Relaxed structures: MgGeAs2

In MgGeAs2, one Ge atom in 8 was replaced by Ni or Se. All runs used one cell of 32 atoms, in which the atoms and the lattice relaxed.

Ni substituting for Ge in MgGeAs2 (I-42d), 1 in 8, relaxed in r2SCAN:
{"group": "I-4", "cell": {"a": 8.441, "c": 21.85}, "sites": [["As", "8g", 0.0099, 0.2643, 0.686], ["As", "8g", 0.0112, 0.7619, 0.4379], ["As", "8g", 0.0137, 0.2614, 0.1871], ["As", "8g", 0.0166, 0.7734, 0.9432], ["Ge", "2b", 0, 0, 0.5], ["Ge", "2c", 0, 0.5, 0.25], ["Ge", "2d", 0, 0.5, 0.75], ["Ge", "8g", 0.2476, 0.7496, 0.8768], ["Mg", "4e", 0, 0, 0.2515], ["Mg", "4f", 0, 0.5, 0.5016], ["Mg", "8g", 0.2441, 0.2464, 0.8779], ["Ni", "2a", 0, 0, 0]]}

Ni substituting for Ge in MgGeAs2 (I-42d), 1 in 8, relaxed in PBEsol:
{"group": "I-4", "cell": {"a": 8.454, "c": 21.696}, "sites": [["As", "8g", 0.0095, 0.2642, 0.6857], ["As", "8g", 0.0114, 0.7606, 0.4384], ["As", "8g", 0.013, 0.2612, 0.1872], ["As", "8g", 0.0171, 0.7764, 0.9434], ["Ge", "2b", 0, 0, 0.5], ["Ge", "2c", 0, 0.5, 0.25], ["Ge", "2d", 0, 0.5, 0.75], ["Ge", "8g", 0.2476, 0.7503, 0.8767], ["Mg", "4e", 0, 0, 0.2517], ["Mg", "4f", 0, 0.5, 0.5035], ["Mg", "8g", 0.2438, 0.2464, 0.8785], ["Ni", "2a", 0, 0, 0]]}

Se substituting for Ge in MgGeAs2 (I-42d), 1 in 8, relaxed in r2SCAN:
{"group": "I-4", "cell": {"a": 8.444, "c": 22.48}, "sites": [["As", "8g", 0.0095, 0.2585, 0.6904], ["As", "8g", 0.0123, 0.764, 0.4373], ["As", "8g", 0.014, 0.7464, 0.9321], ["As", "8g", 0.0154, 0.2656, 0.1866], ["Ge", "2b", 0, 0, 0.5], ["Ge", "2c", 0, 0.5, 0.25], ["Ge", "2d", 0, 0.5, 0.75], ["Ge", "8g", 0.2434, 0.246, 0.6268], ["Mg", "4e", 0, 0, 0.2458], ["Mg", "4f", 0, 0.5, 0.0016], ["Mg", "8g", 0.247, 0.2497, 0.3734], ["Se", "2a", 0, 0, 0]]}

Se substituting for Ge in MgGeAs2 (I-42d), 1 in 8, relaxed in PBEsol:
{"group": "I-4", "cell": {"a": 8.456, "c": 22.325}, "sites": [["As", "8g", 0.0096, 0.2587, 0.6903], ["As", "8g", 0.0123, 0.7641, 0.4372], ["As", "8g", 0.0136, 0.7476, 0.9326], ["As", "8g", 0.0155, 0.2656, 0.1865], ["Ge", "2b", 0, 0, 0.5], ["Ge", "2c", 0, 0.5, 0.25], ["Ge", "2d", 0, 0.5, 0.75], ["Ge", "8g", 0.2435, 0.2464, 0.6266], ["Mg", "4e", 0, 0, 0.2457], ["Mg", "4f", 0, 0.5, 0.0018], ["Mg", "8g", 0.2472, 0.2497, 0.3734], ["Se", "2a", 0, 0, 0]]}
